Relaxed structures: Ga2Te5

In Ga2Te5, one Te atom in 20 (4-fold site) was replaced by Al, Mo or Cd. All runs used one cell of 28 atoms, in which the atoms and the lattice relaxed.

Al substituting for Te (4-fold site) in Ga2Te5 (I4/m), 1 in 20, relaxed in r2SCAN:
{"group": "I4/m", "cell": {"a": 11.453, "c": 13.827}, "sites": [["Al", "2a", 0, 0, 0], ["Ga", "16i", 0.2461, 0.7505, 0.1249], ["Te", "2b", 0, 0, 0.5], ["Te", "4d", 0, 0.5, 0.25], ["Te", "8h", 0.0703, 0.2305, 0], ["Te", "8h", 0.0746, 0.255, 0.5], ["Te", "16i", 0.0743, 0.754, 0.2533]]}

Al substituting for Te (4-fold site) in Ga2Te5 (I4/m), 1 in 20, relaxed in PBEsol:
{"group": "I4/m", "cell": {"a": 11.084, "c": 13.625}, "sites": [["Al", "2a", 0, 0, 0], ["Ga", "16i", 0.2471, 0.7491, 0.1249], ["Te", "2b", 0, 0, 0.5], ["Te", "4d", 0, 0.5, 0.25], ["Te", "8h", 0.0641, 0.2392, 0], ["Te", "8h", 0.0656, 0.2636, 0.5], ["Te", "16i", 0.0668, 0.7628, 0.2525]]}

Mo substituting for Te (4-fold site) in Ga2Te5 (I4/m), 1 in 20, spin-polarized, relaxed in r2SCAN:
{"group": "I4/m", "cell": {"a": 11.497, "c": 13.827}, "sites": [["Ga", "16i", 0.2469, 0.7517, 0.1243], ["Mo", "2a", 0, 0, 0], ["Te", "2b", 0, 0, 0.5], ["Te", "4d", 0, 0.5, 0.25], ["Te", "8h", 0.072, 0.2387, 0], ["Te", "8h", 0.0764, 0.2538, 0.5], ["Te", "16i", 0.076, 0.7521, 0.2529]]}

Mo substituting for Te (4-fold site) in Ga2Te5 (I4/m), 1 in 20, spin-polarized, relaxed in PBEsol:
{"group": "I4/m", "cell": {"a": 11.105, "c": 13.629}, "sites": [["Ga", "16i", 0.247, 0.7517, 0.1243], ["Mo", "2a", 0, 0, 0], ["Te", "2b", 0, 0, 0.5], ["Te", "4d", 0, 0.5, 0.25], ["Te", "8h", 0.0636, 0.2445, 0], ["Te", "8h", 0.0686, 0.2631, 0.5], ["Te", "16i", 0.0682, 0.7612, 0.253]]}

Cd substituting for Te (4-fold site) in Ga2Te5 (I4/m), 1 in 20, relaxed in r2SCAN:
{"group": "I4/m", "cell": {"a": 11.558, "c": 13.792}, "sites": [["Cd", "2a", 0, 0, 0], ["Ga", "16i", 0.2493, 0.7503, 0.1239], ["Te", "2b", 0, 0, 0.5], ["Te", "4d", 0, 0.5, 0.25], ["Te", "8h", 0.075, 0.2472, 0], ["Te", "8h", 0.0753, 0.2524, 0.5], ["Te", "16i", 0.0766, 0.7511, 0.2509]]}

Cd substituting for Te (4-fold site) in Ga2Te5 (I4/m), 1 in 20, relaxed in PBEsol:
{"group": "I4/m", "cell": {"a": 11.175, "c": 13.577}, "sites": [["Cd", "2a", 0, 0, 0], ["Ga", "16i", 0.2493, 0.7502, 0.1238], ["Te", "2b", 0, 0, 0.5], ["Te", "4d", 0, 0.5, 0.25], ["Te", "8h", 0.0672, 0.2555, 0], ["Te", "8h", 0.0676, 0.2613, 0.5], ["Te", "16i", 0.0691, 0.7598, 0.2511]]}
